Relaxed structures: AgTlTe2

In AgTlTe2, every Te atom was replaced by S or Se. Each began in the structure of AgTlTe2, and the atoms and the lattice relaxed within its symmetry.

AgTlTe2 (I-4m2), unstable to distortion according to a learned potential, relaxed in r2SCAN (VASP):
{"group": "I-4m2", "cell": {"a": 3.582, "c": 18.688}, "sites": [["Ag", "2d", 0, 0.5, 0.75], ["Te", "4e", 0, 0, 0.3648], ["Tl", "2a", 0, 0, 0]]}

AgTlTe2 (I-4m2), unstable to distortion according to a learned potential, relaxed in PBEsol (VASP):
{"group": "I-4m2", "cell": {"a": 3.471, "c": 18.655}, "sites": [["Ag", "2d", 0, 0.5, 0.75], ["Te", "4e", 0, 0, 0.3657], ["Tl", "2a", 0, 0, 0]]}

AgTlTe2 (I-4m2), unstable to distortion according to a learned potential, relaxed in r2SCAN+rVV10 (VASP):
{"group": "I-4m2", "cell": {"a": 3.535, "c": 18.722}, "sites": [["Ag", "2d", 0, 0.5, 0.75], ["Te", "4e", 0, 0, 0.3652], ["Tl", "2a", 0, 0, 0]]}

AgTlS2 (I-4m2), unstable to distortion according to a learned potential, relaxed in r2SCAN (VASP):
{"group": "I-4m2", "cell": {"a": 3.575, "c": 14.016}, "sites": [["Ag", "2d", 0, 0.5, 0.75], ["S", "4e", 0, 0, 0.3704], ["Tl", "2a", 0, 0, 0]]}

AgTlS2 (I-4m2), unstable to distortion according to a learned potential, relaxed in PBEsol (VASP):
{"group": "I-4m2", "cell": {"a": 3.498, "c": 13.902}, "sites": [["Ag", "2d", 0, 0.5, 0.75], ["S", "4e", 0, 0, 0.3719], ["Tl", "2a", 0, 0, 0]]}

AgTlSe2 (I-4m2), unstable to distortion according to a learned potential, relaxed in PBEsol (VASP):
{"group": "I-4m2", "cell": {"a": 3.539, "c": 15.212}, "sites": [["Ag", "2d", 0, 0.5, 0.75], ["Se", "4e", 0, 0, 0.3716], ["Tl", "2a", 0, 0, 0]]}

AgTlSe2 (I-4m2), unstable to distortion according to a learned potential, relaxed in r2SCAN+rVV10 (VASP):
{"group": "I-4m2", "cell": {"a": 3.595, "c": 15.254}, "sites": [["Ag", "2d", 0, 0.5, 0.75], ["Se", "4e", 0, 0, 0.3706], ["Tl", "2a", 0, 0, 0]]}

AgTlSe2 (I-4m2), held on the lattice of AgTlTe2, relaxed in r2SCAN (VASP):
{"group": "I-4m2", "cell": {"a": 3.582, "c": 18.689}, "sites": [["Ag", "2d", 0, 0.5, 0.75], ["Se", "4e", 0, 0, 0.3574], ["Tl", "2a", 0, 0, 0]]}

AgTlSe2 (I-4m2), held on the lattice of AgTlTe2, relaxed in PBEsol (VASP):
{"group": "I-4m2", "cell": {"a": 3.471, "c": 18.655}, "sites": [["Ag", "2d", 0, 0.5, 0.75], ["Se", "4e", 0, 0, 0.3583], ["Tl", "2a", 0, 0, 0]]}
